Computed properties of MgPbZr2S6 (Pmm2)

MgPbZr2S6 was modelled from CaPbZr2S6 (Pmm2; itself made from PbTiO3 by substitution) by replacing Ca by Mg.

Structure relaxed by PBEsol in the program VASP. Also run on that structure: the hybrid HSE06@PBE (GPAW). Relaxed separately: the machine-learned potential PET-MAD-S 1.6.

Computing times, on virtual CPUs of a shared Intel Xeon (Granite Rapids) server
Method | k-points | One run
PBEsol (VASP) | 5×3×5 | not given
r2SCAN (our DFT code) | 5×3×5 | 48 s on 1 CPU
HSE06@PBE (GPAW) | 3×2×3 | not given
PET-MAD-S 1.6 | n/a | under 1 s on 1 CPU
One run is the wall time to compute the 10-atom cell from scratch, at fixed geometry with those k-points, plus any analysis of its bands, orbitals and charges, which differs between methods.

An atom moved by 1.7 Å as the cell relaxed, so its bonds may not be those that it was built with. The cell's proportions changed by 37% as it relaxed. The HSE06@PBE k-mesh misses a band edge, which was reached by a step of 0.08 eV along the PBEsol bands. Spin-orbit coupling is left out of the properties listed below, though the crystal holds Pb. The formation energy's elemental references include the S8 molecule. In PBEsol, the valence edge lies off the points of symmetry and was only roughly located, which at times puts the hole mass 10% or more off.

Method | Band gap (eV) | Formation energy (eV/atom) | Volume per atom (Å³) | Harmonic-mean hole mass (m_e)
PBEsol | 1.37 | −1.140 | 27.08 | 0.92
HSE06@PBE | 2.54 | n/a | n/a | n/a
PET-MAD-S 1.6 | n/a | −1.364 | 28.03 | n/a

In PBEsol the gap is indirect; the valence edge is mainly S p; the conduction edge is mainly Zr d.

At 0 K, PET-MAD-S 1.6 finds a vibration that is very soft or unstable.

The crystal is orthorhombic (Pmm2). Its primitive cell in POSCAR format:
MgPbZr2S6
1.0
4.3213 0 0
0 9.9628 0
0 0 6.2911
S Mg Zr Pb
6 1 2 1
Direct
0.5 0 0.3513
0 0.233 0.6276
0.5 0.3233 0.0724
0.5 0.5 0.5677
0 0.767 0.6276
0.5 0.6767 0.0724
0 0 0.5306
0.5 0.2657 0.4296
0.5 0.7343 0.4296
0 0.5 0.9109

Mg has 4 S at 2.40 to 2.44 Å; Zr has 5 S at 2.32 to 2.69 Å; Pb has 8 S at 2.97 to 3.20 Å.